Computed properties of LuVSe4 (I41/a)

LuVSe4 was derived from YVO4 (I41/a) by replacing O by Se, then replacing Y by Lu.

Method
We optimised the atoms and lattice with plane-wave HSE06 in our DFT code, keeping the symmetry. For comparison we relaxed it with r2SCAN (our DFT code), the machine-learned potential SevenNet-l3i5 and r2SCAN-L (VASP).

Computing times, on virtual CPUs of a shared AMD EPYC server
Method | k-points | One run
HSE06 (our DFT code) | 4×4×4 | 90 s on 4 CPUs
r2SCAN (our DFT code) | 4×4×4 | 75 s on 1 CPU
r2SCAN-L (VASP) | 4×4×4 | not given
SevenNet-l3i5 | n/a | under 1 s on 1 CPU
One run is the wall time to compute the 12-atom cell from scratch, at fixed geometry with those k-points, plus any analysis of its bands, orbitals and charges, which differs between methods.

r2SCAN-L is an orbital-free form of r2SCAN, which takes the density's Laplacian in place of the kinetic energy density. r2SCAN-L typically makes a semiconductor's gap 0.8 eV too narrow.

Structure
{"space_group": "I41/a (No. 88, origin choice 1)", "abc_angstrom": [6.332, 6.332, 14.552], "angles": [90, 90, 90], "sites": [["Se", "16f", 0.2261, 0.3535, 0.0789], ["V", "4b", 0, 0, 0.5], ["Lu", "4a", 0, 0, 0]]}

Lu has 8 Se at 2.89 to 3.02 Å; V has 4 Se at 2.28 Å.

Properties
Property | HSE06 | r2SCAN | SevenNet-l3i5 | r2SCAN-L
Band gap (eV) | 0.78 | 0.23 | n/a | 0.18
Formation energy (eV/atom) | −0.979 | −1.037 | −0.900 | −0.995
Volume per atom (Å³) | 24.31 | 24.35 | 23.75 | 24.43

In HSE06 the gap is direct.

Stability
At 0 K, HSE06 finds no imaginary vibration at the zone centre, though PBEsol in our DFT code finds it unstable against strain.